Hexagonal WTi2HfS8 from first principles

WTi2HfS8 was built from WMo2ReS8 (P-6m2; itself made from MoS2 by substitution) by replacing Mo by Ti, then replacing Re by Hf.

Method
We optimised the atoms and lattice with plane-wave PBE+D3(BJ) in GPAW, keeping the symmetry. We then ran r2SCAN (VASP) on the result.

Computing times, on virtual CPUs of a shared server
Method | k-points | One run
PBE+D3(BJ) (GPAW) | 12×12×2 | 2.3 min on 8 CPUs
r2SCAN (VASP) | 12×12×2 | not given
One run is the wall time to compute the 12-atom cell from scratch, at fixed geometry with those k-points, plus any analysis of its bands, orbitals and charges, which differs between methods.

The density of states is a broadened average over interpolated bands, and can be 20% or more from the value at the Fermi level itself. The orbitals' densities at the program's own Fermi level add up to more than the PBE+D3(BJ) density of states. Two such values in three are over 10% too low, and some by half. The formation energy's elemental references include the S8 molecule. A review of the runs doubts the density of states, as the average over energy may be far from the value at the Fermi level itself, and can even change the other way. A review of the runs doubts the density of states, as the average over energy may be centred away from the program's own Fermi level.

Structure
The crystal is hexagonal, P-6m2 (No. 187), with a = 3.315 Å, c = 23.772 Å. Its sites are S 2i (2/3, 1/3, 0.1893), 2h (1/3, 2/3, 0.0682), 2i (2/3, 1/3, 0.3157), 2h (1/3, 2/3, 0.4361); Ti 2h (1/3, 2/3, 0.2522); W 1f (2/3, 1/3, 1/2); Hf 1e (2/3, 1/3, 0).

Properties
Property | PBE+D3(BJ) | r2SCAN
Formation energy (eV/atom) | −1.209 | n/a
Volume per atom (Å³) | 18.85 | n/a
Density of states within 0.4 eV of E_F (states/eV per atom) | 0.25 | 0.17

It has no band gap in PBE+D3(BJ), and the states at the Fermi level are mainly Ti d and S p.